Relaxed structures: Mg3AgCu2

One point defect at a time was put into Mg3AgCu2: Cu vacancy; C interstitial. The perfect cell has 24 atoms. Its lattice was held, and the atoms relaxed.

Mg3AgCu2 (P4/mmm), relaxed in PBEsol:
{"group": "P4/mmm", "cell": {"a": 3.126, "c": 9.786}, "sites": [["Ag", "1d", 0.5, 0.5, 0.5], ["Cu", "2h", 0.5, 0.5, 0.1559], ["Mg", "1a", 0, 0, 0], ["Mg", "2g", 0, 0, 0.3168]]}

A neutral Cu vacancy in Mg3AgCu2 (P4/mmm), 24-atom cell, relaxed in r2SCAN:
{"group": "I4mm", "cell": {"a": 6.277, "c": 19.668}, "sites": [["Ag", "2a", 0, 0, 0.0019], ["Ag", "2a", 0, 0, 0.5], ["Ag", "4b", 0, 0.5, 0.4995], ["Cu", "2a", 0, 0, 0.168], ["Cu", "2a", 0, 0, 0.6725], ["Cu", "2a", 0, 0, 0.8271], ["Cu", "4b", 0, 0.5, 0.1736], ["Cu", "4b", 0, 0.5, 0.3275], ["Mg", "8c", 0.2471, 0.2471, 0.2504], ["Mg", "8c", 0.2485, 0.2485, 0.5922], ["Mg", "8c", 0.2495, 0.2495, 0.4076]]}

A neutral Cu vacancy in Mg3AgCu2 (P4/mmm), 24-atom cell, relaxed in PBEsol:
{"group": "I4mm", "cell": {"a": 6.252, "c": 19.571}, "sites": [["Ag", "2a", 0, 0, 0.0017], ["Ag", "2a", 0, 0, 0.5002], ["Ag", "4b", 0, 0.5, 0.4993], ["Cu", "2a", 0, 0, 0.1676], ["Cu", "2a", 0, 0, 0.6729], ["Cu", "2a", 0, 0, 0.8271], ["Cu", "4b", 0, 0.5, 0.1734], ["Cu", "4b", 0, 0.5, 0.3277], ["Mg", "8c", 0.2462, 0.2462, 0.2506], ["Mg", "8c", 0.2483, 0.2483, 0.5917], ["Mg", "8c", 0.249, 0.249, 0.4079]]}

A neutral C interstitial in Mg3AgCu2 (P4/mmm), 24-atom cell, relaxed in r2SCAN:
{"group": "Imm2", "cell": {"a": 6.277, "b": 6.277, "c": 19.668}, "sites": [["Ag", "4d", 0, 0.2495, 0.5029], ["Ag", "4d", 0, 0.2571, 0.0009], ["C", "2a", 0, 0, 0.3299], ["Cu", "4d", 0, 0.2257, 0.8276], ["Cu", "4d", 0, 0.2527, 0.1659], ["Cu", "4d", 0, 0.2625, 0.6701], ["Cu", "4d", 0, 0.2974, 0.3286], ["Mg", "4c", 0.2447, 0, 0.9142], ["Mg", "4c", 0.2452, 0, 0.7434], ["Mg", "4c", 0.2461, 0, 0.591], ["Mg", "4c", 0.2472, 0.5, 0.9072], ["Mg", "4c", 0.2476, 0, 0.0905], ["Mg", "4c", 0.249, 0, 0.2506]]}

A neutral C interstitial in Mg3AgCu2 (P4/mmm), 24-atom cell, relaxed in PBEsol:
{"group": "Imm2", "cell": {"a": 6.252, "b": 6.252, "c": 19.571}, "sites": [["Ag", "4d", 0, 0.2484, 0.5028], ["Ag", "4d", 0, 0.2577, 0.001], ["C", "2a", 0, 0, 0.33], ["Cu", "4d", 0, 0.225, 0.8279], ["Cu", "4d", 0, 0.2503, 0.1659], ["Cu", "4d", 0, 0.2636, 0.6697], ["Cu", "4d", 0, 0.2979, 0.3288], ["Mg", "4c", 0.245, 0, 0.9148], ["Mg", "4c", 0.2453, 0, 0.7432], ["Mg", "4c", 0.2465, 0, 0.5909], ["Mg", "4c", 0.2469, 0.5, 0.9077], ["Mg", "4c", 0.2478, 0, 0.0897], ["Mg", "4c", 0.2499, 0, 0.2506]]}
